Computed properties of LuY4 (I4/m)

This crystal was modelled from LaY4 (I4/m) by replacing La by Lu.

How was it computed?
The DFT code relaxed the cell in r2SCAN, with the DFT code's soft PAW datasets, plane waves to 500 eV, Gaussian smearing of 0.1 eV. A copy was also relaxed with PBEsol.

Computing times, on virtual CPUs of a shared AMD EPYC server
Method | k-points | One run
r2SCAN | 8×8×8 | 57 s on 1 CPU
PBEsol | 8×8×8 | 27 s on 1 CPU
r2SCAN+SOC | 8×8×8 | 54 s on 2 CPUs
HSE06 | 7×7×7 | 42 s on 6 CPUs
One run is the wall time to compute the 5-atom cell from scratch, at fixed geometry with those k-points, plus any analysis of its bands, orbitals and charges, which differs between methods.

The plasma energy is the unscreened one, from the bands' slopes on the Fermi surface, which was sampled on a fine grid of its own, and not on the k-mesh. It is not the plasmon's energy, which is shifted by transitions between bands. Among metals that have been measured, Drude fits to optical data mostly come within 10% of such values for simple and noble metals. They are up to about 40% lower for transition metals and their compounds, and lower still for strongly correlated ones. The mean over directions is a root mean square. The resistivity is only the part that phonons cause in a perfect, ordered crystal, by the Boltzmann equation with harmonic phonons and no thermal expansion. In tests, half of 74 compounds measured 1.1 to 2 times r2SCAN's value, or 1.2 to 2.1 times PBEsol's, in part from their defects. A quarter measured more, carbides often several times as much, and a few about a third less than was computed. With a mean free path under about 3 nm a real metal's resistivity begins to saturate. That is left out, and may be why PBEsol puts titanium's and vanadium's about 25% high. Vanadium's is 60% high in r2SCAN, which makes its coupling too strong. The mean over directions is the inverse of the mean conductivity, and is near a polycrystal's value.

Where are the atoms?
The crystal is tetragonal, I4/m (No. 87), with a = 8.001 Å, c = 5.052 Å. Its sites are Y 8h (0.201, 0.398, 0); Lu 2a (0, 0, 0).

What is known of its stability?
At 0 K, r2SCAN finds no imaginary vibration in a supercell of 40 atoms. In r2SCAN it is unstable against its elements.

What does the calculation predict?
Property | r2SCAN | PBEsol
Formation energy (eV/atom) | 0.058 | 0.030
Volume per atom (Å³) | 32.34 | 30.09
Resistivity from phonons at 300 K (mean over directions), in μΩ cm | 74 | 41
Drude plasma energy (mean over directions), in eV | 3.73 | 3.90

It has no band gap in r2SCAN, and the states at the Fermi level are mainly Y d. It has none in HSE06 either.